Orthorhombic Ru2Ni from first principles

This crystal was modelled from Co2Pt (Pnma) by replacing Pt by Ni, then replacing Co by Ru.

Method
Structure relaxed by r2SCAN in the program VASP. Relaxed separately: the machine-learned potential MACE-MPA-0.

Computing times, on virtual CPUs of a shared Intel Xeon server
Method | k-points | One run
r2SCAN (VASP) | 7×10×5 | not given
r2SCAN (GPAW) | 7×10×5 | 11 min on 8 CPUs
MACE-MPA-0 | n/a | under 1 s on 1 CPU
One run is the wall time to compute the 12-atom cell from scratch, at fixed geometry with those k-points, plus any analysis of its bands, orbitals and charges, which differs between methods.

The properties listed below are for a state with no moment on Ni. The density of states is a broadened average over interpolated bands, and can be 20% or more from the value at the Fermi level itself.

Structure
data_Ru2Ni
_symmetry_space_group_name_H-M 'Pnma'
_symmetry_Int_Tables_number 62
_cell_length_a 5.228
_cell_length_b 3.682
_cell_length_c 7.884
_cell_angle_alpha 90
_cell_angle_beta 90
_cell_angle_gamma 90
loop_
_atom_site_label
_atom_site_fract_x
_atom_site_fract_y
_atom_site_fract_z
Ru1 0.1262 0.25 0.7541
Ru2 0.1277 0.25 0.0813
Ni1 0.1229 0.25 0.4122

Properties
Property | Method and value
Formation energy (eV/atom) | r2SCAN gives 0.156, MACE-MPA-0 gives 0.143
Volume per atom (Å³) | r2SCAN gives 12.65, MACE-MPA-0 gives 13.04
Bulk modulus (GPa) | MACE-MPA-0 gives 263
Density of states within 0.4 eV of E_F (states/eV per atom) | r2SCAN gives 1.14

It has no band gap in r2SCAN, and the states at the Fermi level are mainly Ru d and Ni d.

Stability
At 0 K, MACE-MPA-0 finds no imaginary vibration in a supercell of 48 atoms. In r2SCAN it is unstable against its elements.